Relaxed structures: TaWC2

Biaxial strain was applied to TaWC2 in the (001) plane. Positive strain is tensile. Indices refer to the conventional cell of the ordered crystal (Pmm2). On the hexagonal axes of the simpler crystal in which Ta and W aren't told apart, (001) is of the type {10-10}. The atoms and the rest of the lattice relaxed, so that the only stress is the imposed one.

TaWC2 (Pmm2), -1% biaxial strain in the (001) plane, relaxed in r2SCAN (VASP):
{"group": "Pmm2", "cell": {"a": 2.828, "b": 2.949, "c": 5.195}, "sites": [["C", "1c", 0.5, 0, 0.3399], ["C", "1d", 0.5, 0.5, 0.8245], ["Ta", "1a", 0, 0, 0.9993], ["W", "1b", 0, 0.5, 0.5029]]}

TaWC2 (Pmm2), -1% biaxial strain in the (001) plane, relaxed in PBE (VASP):
{"group": "Pmm2", "cell": {"a": 2.838, "b": 2.955, "c": 5.207}, "sites": [["C", "1c", 0.5, 0, 0.3401], ["C", "1d", 0.5, 0.5, 0.8241], ["Ta", "1a", 0, 0, 0.9995], ["W", "1b", 0, 0.5, 0.5029]]}

TaWC2 (Pmm2), +1% biaxial strain in the (001) plane, relaxed in r2SCAN (VASP):
{"group": "Pmm2", "cell": {"a": 2.885, "b": 3.009, "c": 5.127}, "sites": [["C", "1c", 0.5, 0, 0.3416], ["C", "1d", 0.5, 0.5, 0.8257], ["Ta", "1a", 0, 0, 0.9981], ["W", "1b", 0, 0.5, 0.5012]]}

TaWC2 (Pmm2), +1% biaxial strain in the (001) plane, relaxed in PBE (VASP):
{"group": "Pmm2", "cell": {"a": 2.896, "b": 3.015, "c": 5.139}, "sites": [["C", "1c", 0.5, 0, 0.3418], ["C", "1d", 0.5, 0.5, 0.8254], ["Ta", "1a", 0, 0, 0.9982], ["W", "1b", 0, 0.5, 0.5012]]}

TaWC2 (Pmm2), +2% biaxial strain in the (001) plane, relaxed in r2SCAN (VASP):
{"group": "Pmm2", "cell": {"a": 2.914, "b": 3.039, "c": 5.096}, "sites": [["C", "1c", 0.5, 0, 0.3424], ["C", "1d", 0.5, 0.5, 0.8261], ["Ta", "1a", 0, 0, 0.9977], ["W", "1b", 0, 0.5, 0.5006]]}

TaWC2 (Pmm2), +2% biaxial strain in the (001) plane, relaxed in PBE (VASP):
{"group": "Pmm2", "cell": {"a": 2.924, "b": 3.045, "c": 5.107}, "sites": [["C", "1c", 0.5, 0, 0.3426], ["C", "1d", 0.5, 0.5, 0.8259], ["Ta", "1a", 0, 0, 0.9977], ["W", "1b", 0, 0.5, 0.5005]]}

TaWC2 (Pmm2), +2% biaxial strain in the (001) plane, other dimensions held, relaxed in r2SCAN (VASP):
{"group": "Pmm2", "cell": {"a": 2.914, "b": 3.039, "c": 5.16}, "sites": [["C", "1c", 0.5, 0, 0.3419], ["C", "1d", 0.5, 0.5, 0.8255], ["Ta", "1a", 0, 0, 0.998], ["W", "1b", 0, 0.5, 0.5013]]}

TaWC2 (Pmm2), +2% biaxial strain in the (001) plane, other dimensions held, relaxed in PBE (VASP):
{"group": "Pmm2", "cell": {"a": 2.924, "b": 3.045, "c": 5.173}, "sites": [["C", "1c", 0.5, 0, 0.3421], ["C", "1d", 0.5, 0.5, 0.8253], ["Ta", "1a", 0, 0, 0.998], ["W", "1b", 0, 0.5, 0.5013]]}
